Triclinic RbCrSi3O8 from first principles

The starting structure is that of KAlSi3O8 (P-1), with Al replaced by Cr, and K replaced by Rb.

Method
VASP relaxed the atoms and the lattice in PBE+U, with PBE PAW potentials (O, Si, Cr_pv, Rb_sv), a 520 eV cutoff, Gaussian smearing of 0.05 eV, U = 3.7 eV on Cr d and 4×4×3 k-points along the computed cell's own vectors. r2SCAN was run once at that geometry, with no U, from the same starting spins. Its potential for Cr has the 3p shell in the core. The spins are collinear and spin–orbit coupling is left out, so no moment has an orbital part. An atom's moment is the part within a sphere round it, so the atoms' moments needn't add up to the cell's. In a test, such moments on V to Ni lay typically 0.2 to 0.4 μB from measured ordered moments. In a test, a search of spin orders like the one below ended with antiparallel spins for three in four known antiferromagnets, and with parallel ones for seven in eight ferromagnets.

Computing times, on virtual CPUs of a shared Intel Xeon server
Method | k-points | Work | Runs | Total CPU time
PBE+U (VASP) | 4×4×3 | 1 cell of 26 atoms, relaxed | 19 | 16 h
r2SCAN (VASP) | 4×4×3 | 1 cell of 26 atoms, fixed geometry | 1 | 1.7 h
A total includes any relaxation, mostly from another method's geometry, and further runs for band edges, spin states, other properties or references, whose cells and meshes can differ.

The atoms moved far, or the cell changed much in shape, as it relaxed. So its bonds may not be those of the starting structure. The PBE+U formation energy is against the pure elements, each relaxed by the same method but with no U on Cr. It includes the fitted corrections of Wang et al. (2021) that the Materials Project uses: −0.687 eV for each O and −1.999 eV for each Cr. In a test on known compounds, such values lay typically 0.05 eV per atom from measured enthalpies, and over 0.18 in one case of ten. It doesn't show whether the crystal is stable against other compounds.

Structure
The crystal is triclinic, P-1 (No. 2), with a = 7.266 Å, b = 7.809 Å, c = 8.412 Å, α = 106.5°, β = 107.6°, γ = 109.9°. These and the sites are of the conventional cell, and the computed one has 26 atoms.

Element | Site | Position | Spin moment in PBE+U (μB) | Spin moment in r2SCAN (μB)
O | 2i | 0.1689, 0.2873, 0.1211 | 0.00 | 0.01
O | 2i | 0.4029, 0.0179, 0.6821 | 0.00 | 0.00
O | 2i | 0.1988, 0.6538, 0.0884 | −0.01 | 0.01
O | 2i | 0.5374, 0.3017, 0.3347 | 0.00 | 0.00
O | 2i | 0.1252, 0.6713, 0.4048 | −0.02 | 0.00
O | 2i | 0.5502, 0.6212, 0.2711 | 0.00 | 0.00
O | 2i | 0.8556, 0.2543, 0.2473 | 0.00 | 0.02
O | 2i | 0.4629, 0.2746, 0.0009 | 0.00 | 0.00
Si | 2i | 0.4277, 0.3715, 0.1818 | 0.00 | 0.00
Si | 2i | 0.4647, 0.7482, 0.1656 | 0.00 | 0.00
Si | 2i | 0.7292, 0.2277, 0.3730 | 0.00 | 0.01
Cr | 2i | 0.0247, 0.4482, 0.1791 | 2.90 | 2.83
Rb | 2i | 0.1035, 0.0039, 0.2868 | 0.00 | 0.00

Results
Net spin moment of the 26-atom cell: PBE+U gives 6.00 μB, r2SCAN gives 6.00 μB
Formation energy: PBE+U gives −2.934 eV/atom
Volume: PBE+U gives 14.84 Å³ per atom

In PBE+U the state given has parallel spins, and a gap at the computed k-points. Its spins started with sizes of 4 μB on Cr. The crystal was first relaxed from a start with parallel spins, and one other pattern of signs was then tried at that geometry. The first state is the one given. The other had antiparallel spins that cancel, and lay within 1 meV per atom of Cr of it, above or below. So small a difference leaves the true order open. The relaxation kept the symmetry of the atoms and their starting spins. Any distortions of under 0.02 Å were then averaged out.